Cu2AuSbSe4 (I-42m)

Cu2AuSbSe4 was derived from Cu3SbSe4 (I-42m) by replacing 33.3% of the Cu by Au in an ordered pattern.

How was it computed?
r2SCAN: meta-GGA DFT (our DFT code), gave the structure
PBEsol: plane-wave DFT (our DFT code), relaxed for itself
PET-OMat-S: machine-learned potential, relaxed for itself
LAK: meta-GGA DFT (VASP), at the r2SCAN geometry

Computing times, on virtual CPUs of a shared AMD EPYC server
Method | k-points | One run
r2SCAN (our DFT code) | 9×9×9 | 3.2 min on 1 CPU
PBEsol (our DFT code) | 9×9×9 | 1.7 min on 1 CPU
LAK (VASP) | 9×9×9 | not given
HSE06 (our DFT code) | 7×7×7 | 77 s on 12 CPUs
HISS (our DFT code) | 7×7×7 | 76 s on 12 CPUs
PET-OMat-S | n/a | under 1 s on 1 CPU
One run is the wall time to compute the 8-atom cell from scratch, at fixed geometry with those k-points, plus any analysis of its bands, orbitals and charges, which differs between methods.

The density of states is a broadened average over interpolated bands, and can be 20% or more from the value at the Fermi level itself.

Where are the atoms?
Tetragonal, I-42m (No. 121), with a = 5.805 Å, c = 11.377 Å
Au 2a (0, 0, 0)
Cu 4d (0, 1/2, 1/4)
Se 8i (0.250, 0.250, 0.3602)
Sb 2b (0, 0, 1/2)

What does the calculation predict?
Property | r2SCAN | PBEsol | PET-OMat-S | LAK
Formation energy (eV/atom) | −0.144 | −0.079 | −0.120 | n/a
Volume per atom (Å³) | 23.96 | 23.44 | 24.72 | n/a
Bulk modulus (GPa) | n/a | 68 | 59 | n/a
Density of states within 0.4 eV of E_F (states/eV per atom) | 0.31 | 0.39 | n/a | 0.26
Shear modulus (GPa) | n/a | 17 | 17 | n/a
Debye temperature from elasticity (K) | n/a | 187 | 187 | n/a

It has no band gap in r2SCAN, and the states at the Fermi level are mainly Se p and Cu d. VdW-DF2 in the program VASP disagrees on the density of states within 0.4 eV of E_F, giving 0.60 states/eV per atom.

What is known of its stability?
At 0 K, r2SCAN finds no imaginary vibration at the zone centre.